Relaxed structures: Ni2AlO4

In Ni2AlO4, one Al atom in 4 was replaced by Si or Zn. All runs used one cell of 28 atoms, in which the atoms and the lattice relaxed.

Ni2AlO4 (I41/amd), spin-polarized, relaxed in r2SCAN:
{"group": "I4_1/amd", "origin": 2, "cell": {"a": 5.722, "c": 8.089}, "sites": [["Al", "4b", 0, 0.25, 0.375], ["Ni", "8c", 0, 0, 0], ["O", "16h", 0, 0.0063, 0.7532]]}

Ni2AlO4 (I41/amd), spin-polarized, relaxed in PBEsol:
{"group": "I4_1/amd", "origin": 2, "cell": {"a": 5.704, "c": 8.065}, "sites": [["Al", "4b", 0, 0.25, 0.375], ["Ni", "8c", 0, 0, 0], ["O", "16h", 0, 0.0084, 0.7542]]}

Ni2AlO4 (I41/amd), spin-polarized, relaxed in r2SCAN+rVV10:
{"group": "I4_1/amd", "origin": 2, "cell": {"a": 5.709, "c": 8.069}, "sites": [["Al", "4b", 0, 0.25, 0.375], ["Ni", "8c", 0, 0, 0], ["O", "16h", 0, 0.0065, 0.7533]]}

Si substituting for Al in Ni2AlO4 (I41/amd), 1 in 4, spin-polarized, relaxed in r2SCAN:
{"group": "P-4m2", "cell": {"a": 5.706, "c": 8.106}, "sites": [["Al", "1c", 0.5, 0.5, 0.5], ["Al", "2g", 0, 0.5, 0.248], ["Ni", "4j", 0, 0.2484, 0.6259], ["Ni", "4k", 0.2502, 0.5, 0.877], ["O", "4j", 0, 0.2376, 0.8828], ["O", "4j", 0, 0.2437, 0.3769], ["O", "4k", 0.2433, 0.5, 0.6314], ["O", "4k", 0.2547, 0.5, 0.1209], ["Si", "1a", 0, 0, 0]]}

Si substituting for Al in Ni2AlO4 (I41/amd), 1 in 4, spin-polarized, relaxed in PBEsol:
{"group": "P-4m2", "cell": {"a": 5.688, "c": 8.082}, "sites": [["Al", "1c", 0.5, 0.5, 0.5], ["Al", "2g", 0, 0.5, 0.2482], ["Ni", "4j", 0, 0.2489, 0.6255], ["Ni", "4k", 0.2503, 0.5, 0.8765], ["O", "4j", 0, 0.2395, 0.882], ["O", "4j", 0, 0.2416, 0.3779], ["O", "4k", 0.2412, 0.5, 0.6323], ["O", "4k", 0.2568, 0.5, 0.12], ["Si", "1a", 0, 0, 0]]}

Si substituting for Al in Ni2AlO4 (I41/amd), 1 in 4, spin-polarized, relaxed in r2SCAN+rVV10:
{"group": "P-4m2", "cell": {"a": 5.694, "c": 8.083}, "sites": [["Al", "1c", 0.5, 0.5, 0.5], ["Al", "2g", 0, 0.5, 0.2482], ["Ni", "4j", 0, 0.2485, 0.6259], ["Ni", "4k", 0.2501, 0.5, 0.8769], ["O", "4j", 0, 0.2379, 0.8827], ["O", "4j", 0, 0.2435, 0.3769], ["O", "4k", 0.243, 0.5, 0.6314], ["O", "4k", 0.2548, 0.5, 0.121], ["Si", "1a", 0, 0, 0]]}

Zn substituting for Al in Ni2AlO4 (I41/amd), 1 in 4, spin-polarized, relaxed in r2SCAN:
{"group": "P-4m2", "cell": {"a": 5.747, "c": 8.082}, "sites": [["Al", "1c", 0.5, 0.5, 0.5], ["Al", "2g", 0, 0.5, 0.2514], ["Ni", "4j", 0, 0.2533, 0.6209], ["Ni", "4k", 0.252, 0.5, 0.8714], ["O", "4j", 0, 0.2436, 0.3812], ["O", "4j", 0, 0.2738, 0.8544], ["O", "4k", 0.2428, 0.5, 0.6218], ["O", "4k", 0.2563, 0.5, 0.1234], ["Zn", "1a", 0, 0, 0]]}

Zn substituting for Al in Ni2AlO4 (I41/amd), 1 in 4, spin-polarized, relaxed in PBEsol:
{"group": "P-4m2", "cell": {"a": 5.709, "c": 8.119}, "sites": [["Al", "1c", 0.5, 0.5, 0.5], ["Al", "2g", 0, 0.5, 0.2502], ["Ni", "4j", 0, 0.252, 0.6222], ["Ni", "4k", 0.2513, 0.5, 0.8719], ["O", "4j", 0, 0.2417, 0.3802], ["O", "4j", 0, 0.2762, 0.8563], ["O", "4k", 0.2417, 0.5, 0.6243], ["O", "4k", 0.2592, 0.5, 0.121], ["Zn", "1a", 0, 0, 0]]}

Zn substituting for Al in Ni2AlO4 (I41/amd), 1 in 4, spin-polarized, relaxed in r2SCAN+rVV10:
{"group": "P-4m2", "cell": {"a": 5.733, "c": 8.06}, "sites": [["Al", "1c", 0.5, 0.5, 0.5], ["Al", "2g", 0, 0.5, 0.2514], ["Ni", "4j", 0, 0.2531, 0.621], ["Ni", "4k", 0.252, 0.5, 0.8715], ["O", "4j", 0, 0.2434, 0.3812], ["O", "4j", 0, 0.2736, 0.8546], ["O", "4k", 0.2426, 0.5, 0.6219], ["O", "4k", 0.2564, 0.5, 0.1233], ["Zn", "1a", 0, 0, 0]]}
